Relaxed structures: Cu2HgSnSe4

The amount of Zr in Cu2HgSnSe4 was varied, by putting it in place of one Cu atom in cells of 40 and 16 atoms. In each cell the atoms and the lattice relaxed.

Cu2HgSnSe4 (I-42m), relaxed in rev-vdW-DF2 (CP2K):
{"group": "I-42m", "cell": {"a": 5.948, "c": 11.646}, "sites": [["Cu", "4d", 0, 0.5, 0.25], ["Hg", "2a", 0, 0, 0], ["Se", "8i", 0.2442, 0.2442, 0.3571], ["Sn", "2b", 0, 0, 0.5]]}

Zr substituting for Cu in Cu2HgSnSe4 (I-42m), 10% Zr, relaxed in r2SCAN (our DFT code):
{"group": "I-4", "cell": {"a": 13.165, "c": 11.789}, "sites": [["Cu", "2d", 0, 0.5, 0.75], ["Cu", "8g", 0.0982, 0.8039, 0.7503], ["Cu", "8g", 0.1027, 0.7982, 0.2395], ["Hg", "2b", 0, 0, 0.5], ["Hg", "8g", 0.0929, 0.2864, 0.9824], ["Se", "8g", 0.0483, 0.1474, 0.1386], ["Se", "8g", 0.0534, 0.1453, 0.6495], ["Se", "8g", 0.056, 0.6495, 0.852], ["Se", "8g", 0.0561, 0.6548, 0.3653], ["Se", "8g", 0.2429, 0.247, 0.3583], ["Sn", "2a", 0, 0, 0], ["Sn", "8g", 0.0999, 0.2936, 0.5088], ["Zr", "2c", 0, 0.5, 0.25]]}

Zr substituting for Cu in Cu2HgSnSe4 (I-42m), 10% Zr, relaxed in PBEsol (our DFT code):
{"group": "I-4", "cell": {"a": 13.049, "c": 11.703}, "sites": [["Cu", "2d", 0, 0.5, 0.75], ["Cu", "8g", 0.0982, 0.8037, 0.7505], ["Cu", "8g", 0.1026, 0.7984, 0.2398], ["Hg", "2b", 0, 0, 0.5], ["Hg", "8g", 0.0934, 0.2884, 0.9857], ["Se", "8g", 0.0489, 0.1488, 0.141], ["Se", "8g", 0.0528, 0.1444, 0.6504], ["Se", "8g", 0.0543, 0.6499, 0.8509], ["Se", "8g", 0.0565, 0.656, 0.3646], ["Se", "8g", 0.2448, 0.2464, 0.3566], ["Sn", "2a", 0, 0, 0], ["Sn", "8g", 0.1011, 0.2938, 0.5087], ["Zr", "2c", 0, 0.5, 0.25]]}

Zr substituting for Cu in Cu2HgSnSe4 (I-42m), 10% Zr, relaxed in HSE06 (our DFT code):
{"group": "I-4", "cell": {"a": 13.22, "c": 11.784}, "sites": [["Cu", "2d", 0, 0.5, 0.75], ["Cu", "8g", 0.0977, 0.8031, 0.7501], ["Cu", "8g", 0.1038, 0.7991, 0.2393], ["Hg", "2b", 0, 0, 0.5], ["Hg", "8g", 0.0931, 0.2871, 0.9842], ["Se", "8g", 0.0477, 0.1458, 0.1357], ["Se", "8g", 0.0535, 0.6537, 0.3668], ["Se", "8g", 0.0537, 0.1467, 0.6448], ["Se", "8g", 0.0564, 0.6491, 0.8561], ["Se", "8g", 0.2429, 0.247, 0.3623], ["Sn", "2a", 0, 0, 0], ["Sn", "8g", 0.1008, 0.2945, 0.5081], ["Zr", "2c", 0, 0.5, 0.25]]}

Zr substituting for Cu in Cu2HgSnSe4 (I-42m), 10% Zr, relaxed in rev-vdW-DF2 (CP2K):
{"group": "I-4", "cell": {"a": 13.348, "c": 11.947}, "sites": [["Cu", "2d", 0, 0.5, 0.75], ["Cu", "8g", 0.0977, 0.8035, 0.7494], ["Cu", "8g", 0.1024, 0.7979, 0.2381], ["Hg", "2b", 0, 0, 0.5], ["Hg", "8g", 0.0922, 0.2873, 0.9843], ["Se", "8g", 0.0493, 0.1483, 0.1403], ["Se", "8g", 0.0539, 0.1441, 0.6501], ["Se", "8g", 0.0547, 0.65, 0.8506], ["Se", "8g", 0.0572, 0.6532, 0.3631], ["Se", "8g", 0.2446, 0.2461, 0.3578], ["Sn", "2a", 0, 0, 0], ["Sn", "8g", 0.1003, 0.2941, 0.5086], ["Zr", "2c", 0, 0.5, 0.25]]}

Zr substituting for Cu in Cu2HgSnSe4 (I-42m), 25% Zr, relaxed in r2SCAN (our DFT code):
16
Lattice="2.9412 2.9606 6.1832 -2.9412 -2.9606 6.1832 5.8979 -5.9364 0" pbc="T T T"
Cu 2.953 -5.933 3.122
Cu 5.894 -2.972 3.218
Se 4.459 -4.509 4.379
Se 1.606 -1.686 4.4
Sn -0.011 -5.837 6.174
Hg 3.516 -2.96 6.204
Hg 8.272 -2.984 6.204
Sn 0.019 -0.092 6.174
Se 4.219 -7.465 7.908
Se 1.686 -4.4 7.908
Se 7.297 -4.488 8.04
Se 4.491 -1.456 8.04
Zr 0.004 -2.964 9.22
Cu 2.945 -0.004 9.159
Se 4.388 -4.395 10.562
Se 1.343 -1.282 10.583

Zr substituting for Cu in Cu2HgSnSe4 (I-42m), 25% Zr, relaxed in PBEsol (our DFT code):
16
Lattice="2.9221 2.9436 6.0757 -2.9221 -2.9436 6.0757 5.8556 -5.8983 0" pbc="T T T"
Cu 2.931 -5.896 3.079
Cu 5.853 -2.952 3.14
Se 4.405 -4.447 4.282
Se 1.562 -1.666 4.336
Sn -0.004 -5.853 6.066
Hg 8.318 -2.993 6.087
Hg 3.388 -2.911 6.087
Sn 0.01 -0.04 6.066
Se 4.186 -7.409 7.764
Se 1.675 -4.382 7.764
Se 7.26 -4.445 7.922
Se 4.446 -1.459 7.922
Cu 2.925 -0.003 9.016
Zr 0.003 -2.946 9.06
Se 4.378 -4.401 10.358
Se 1.366 -1.283 10.411

Zr substituting for Cu in Cu2HgSnSe4 (I-42m), 25% Zr, relaxed in HSE06 (VASP):
16
Lattice="2.9665 2.9995 6.1123 -2.9665 -2.9995 6.1123 5.9645 -6.0304 0" pbc="T T T"
Cu 2.99 -6.023 3.078
Cu 5.957 -3.023 3.243
Se 4.454 -4.538 4.375
Se 1.596 -1.657 4.377
Sn 0.066 -5.957 6.082
Hg 8.502 -3.091 6.13
Hg 3.411 -2.955 6.13
Sn -0.05 -0.057 6.082
Se 4.298 -7.606 7.846
Se 1.682 -4.44 7.846
Se 7.345 -4.581 7.873
Se 4.568 -1.465 7.873
Cu 2.974 -0.008 8.97
Zr 0.008 -3.007 9.14
Se 4.493 -4.507 10.487
Se 1.386 -1.358 10.489
